Relaxed structures: Fe3Pt

The outermost plane of Fe on both faces of a (111) film of Fe3Pt was replaced by Mn, Ni or Os. The film has 16 atoms in its cell. They relaxed, at the in-plane lattice that an earlier step gave it.

A (111) film of Fe3Pt, about 9 Å thick, spin-polarized, relaxed in PBE (VASP):
16
Lattice="5.2823 0 0 -2.6412 4.5746 0 0 0 19.4706" pbc="T T F"
Fe 0 1.493 6.514
Pt 2.641 1.525 6.505
Fe -1.349 3.828 6.514
Fe 1.349 3.828 6.514
Pt 0 3.05 8.631
Fe 1.313 0.758 8.67
Fe 3.97 0.758 8.67
Fe 2.641 3.059 8.67
Pt 0 0 10.84
Fe -1.313 2.292 10.8
Fe 1.313 2.292 10.8
Fe 0 4.565 10.8
Pt 2.641 1.525 12.966
Fe 0 1.557 12.957
Fe -1.293 3.796 12.957
Fe 1.293 3.796 12.957

A (111) film of Fe3Pt, about 9 Å thick, with Mn for the outermost Fe, spin-polarized, relaxed in PBE (VASP):
16
Lattice="5.2823 0 0 -2.6412 4.5746 0 0 0 19.4593" pbc="T T F"
Mn 0 1.507 6.38
Pt 2.641 1.525 6.447
Mn -1.336 3.821 6.38
Mn 1.336 3.821 6.38
Fe 1.314 0.759 8.648
Fe 3.968 0.759 8.648
Pt 0 3.05 8.607
Fe 2.641 3.057 8.648
Fe -1.314 2.291 10.811
Fe 1.314 2.291 10.811
Fe 0 4.567 10.811
Pt 0 0 10.852
Pt 2.641 1.525 13.012
Mn 0 1.543 13.08
Mn -1.305 3.803 13.08
Mn 1.305 3.803 13.08

A (111) film of Fe3Pt, about 9 Å thick, with Ni for the outermost Fe, spin-polarized, relaxed in PBE (VASP):
16
Lattice="5.2823 0 0 -2.6412 4.5746 0 0 0 19.4593" pbc="T T F"
Pt 2.641 1.525 6.531
Ni 0 1.469 6.591
Ni -1.369 3.84 6.591
Ni 1.369 3.84 6.591
Fe 1.299 0.75 8.602
Fe 3.983 0.75 8.602
Fe 2.641 3.075 8.602
Pt 0 3.05 8.671
Pt 0 0 10.788
Fe -1.299 2.3 10.857
Fe 1.299 2.3 10.857
Fe 0 4.55 10.857
Pt 2.641 1.525 12.928
Ni 0 1.581 12.868
Ni -1.272 3.784 12.868
Ni 1.272 3.784 12.868

A (111) film of Fe3Pt, about 9 Å thick, with Os for the outermost Fe, spin-polarized, relaxed in PBE (VASP):
16
Lattice="5.2823 0 0 -2.6412 4.5746 0 0 0 19.4593" pbc="T T F"
Pt 2.641 1.525 6.311
Os 0 1.476 6.547
Os -1.363 3.837 6.547
Os 1.363 3.837 6.547
Fe 1.336 0.771 8.595
Fe 3.946 0.771 8.595
Fe 2.641 3.032 8.595
Pt 0 3.05 8.739
Pt 0 0 10.721
Fe 2.641 0.018 10.864
Fe 1.336 2.278 10.864
Fe 3.946 2.278 10.864
Os 0 1.574 12.912
Os -1.278 3.788 12.912
Os 1.278 3.788 12.912
Pt 2.641 1.525 13.148
